Monoclinic Sr2SnF8 from first principles

The starting structure is a calculated one from the Alexandria database (agm006034809).

How was it computed?
Structure relaxed by HSE06 in our DFT code. Relaxed separately: r2SCAN (our DFT code), the machine-learned potential SevenNet-0 and MS-B86bl (VASP).

Computing times, on virtual CPUs of a shared AMD EPYC server
Method | k-points | One run
HSE06 (our DFT code) | 4×4×6 | 66 s on 2 CPUs
r2SCAN (our DFT code) | 4×4×6 | 38 s on 1 CPU
MS-B86bl (VASP) | 4×4×6 | not given
MS2 (VASP) | 4×4×6 | not given
RS-DDH (our DFT code) | 2×2×3 | 34 s on 1 CPU
HSE06+BSE (VASP) | 3×3×5 | not given
SevenNet-0 | n/a | under 1 s on 1 CPU
One run is the wall time to compute the 11-atom cell from scratch, at fixed geometry with those k-points, plus any analysis of its bands, orbitals and charges, which differs between methods. One run of RS-DDH (our DFT code) leaves out the run for its permittivity. The time of a method with +BSE in its name includes its semilocal bands and screening, but not the run whose gap it borrows.

MS-B86bl is a meta-GGA “made simple”, meant for molecules on metals. MS-B86bl typically makes a semiconductor's gap 0.8 eV too narrow.

Where are the atoms?
The crystal is monoclinic, C2/m (No. 12), with a = 10.193 Å, b = 7.713 Å, c = 4.747 Å, β = 109.1°. Its sites are F 4i (0.1197, 0, 0.756), 4i (0.4107, 0, 0.193), 8j (0.1265, 0.177, 0.254); Sr 4i (0.3407, 0, 0.644); Sn 2a (0, 0, 0). Sr has 8 F at 2.40 to 2.72 Å; Sn has 6 F at 1.94 to 1.99 Å.

What does the calculation predict?
Property | HSE06 | r2SCAN | SevenNet-0 | MS-B86bl
Band gap (eV) | 6.93 | 5.47 | n/a | 4.95
Formation energy (eV/atom) | −3.430 | −3.576 | −3.274 | −3.158
Volume per atom (Å³) | 16.03 | 15.77 | 16.48 | 16.90
Bulk modulus (GPa) | n/a | n/a | 52 | n/a
Harmonic-mean electron mass (m_e) | n/a | 0.741 | n/a | 0.852
Shear modulus (GPa) | n/a | n/a | 19 | n/a
Debye temperature from elasticity (K) | n/a | n/a | 283 | n/a
Highest TO phonon at Γ (cm⁻¹) | 612 | 614 | 570 | n/a

In HSE06 the gap is direct. The hybrid RS-DDH in our DFT code disagrees on the band gap, giving 9.95 eV. Excitons were added by the Bethe-Salpeter equation (HSE06+BSE, in VASP), on PBEsol bands moved rigidly to the gap of HSE06. In tests, such excitons' binding energies lay up to 35% above those of published calculations. The ions are held still. In a polar crystal their screening weakens the real binding, at times severalfold if it is well under 1 eV. The equation's k-mesh and limited bands can put its refractive index 5% off, or 10% near the absorption edge. HSE06's gap is often 1 to 3 eV too narrow in a wide-gap crystal, and about 1 eV in a thin film, which puts the excitons too low by as much, and an index up to 15% too high. In HSE06+BSE, the lowest direct exciton's binding energy is 1.85 eV, the lowest bright exciton's energy is 5.33 eV and the mean refractive index at 589 nm is 1.53. The binding energy counts from the smallest direct gap, and that exciton is dark or weak.

What is known of its stability?
At 0 K, HSE06 finds no imaginary vibration at the zone centre, though SevenNet-0 finds a vibration that is very soft or unstable.